TaNbNP (Pc)

This crystal was modelled from TaNbAsP (Pc; itself made from NbP by substitution) by replacing As by N.

Method
VASP relaxed the cell in PBEsol, with PBE PAW potentials (N, P, Nb_sv, Ta_pv), a 520 eV cutoff, Gaussian smearing of 0.1 eV. A copy was also relaxed with the machine-learned potential PET-OMAD-S.

Computing times, on virtual CPUs of a shared server
Method | k-points | Work | Runs | Total CPU time
PBEsol (VASP) | 6×5×5 or 9×8×7 | 5 cells of 8 atoms, relaxed | 44 | 3 h
r2SCAN (VASP) | 6×5×5 or 9×8×7 | 5 cells of 8 atoms, fixed geometry | 19 | 2.4 h
PET-OMAD-S | n/a | 5 cells of 8 atoms, relaxed, some with phonons and elastic constants | 216 | 2.2 min
This crystal was computed as one of a series. A total includes any relaxation, mostly from another method's geometry, and further runs for band edges, spin states, other properties or references, whose cells and meshes can differ.

The formation energy's elemental references include orthorhombic P.

Structure
The crystal is monoclinic, Pc (No. 7), with a = 4.420 Å, b = 4.472 Å, c = 5.795 Å, β = 111.5°. Its sites are P 2a (0.906, 0.117, 0.327); N 2a (0.414, 0.609, 0.337); Nb 2a (0.491, 0.151, 0.505); Ta 2a (0.024, 0.386, 0.001). Ta has 3 N at 2.26 to 2.50 and 3 P at 2.42 to 2.45 Å; Nb has 3 N at 2.24 to 2.59 and 3 P at 2.40 to 2.42 Å.

Properties
Band gap (eV): PBEsol gives 0.13
Formation energy (eV/atom): PBEsol gives −0.849, PET-OMAD-S gives −0.857
Volume per atom (Å³): PBEsol gives 13.32, PET-OMAD-S gives 13.35
Bulk modulus (GPa): PET-OMAD-S gives 220

The PBEsol gap is so narrow that the bands may be crossed or inverted.

Stability
At 0 K, PET-OMAD-S finds no imaginary vibration in a supercell of 64 atoms.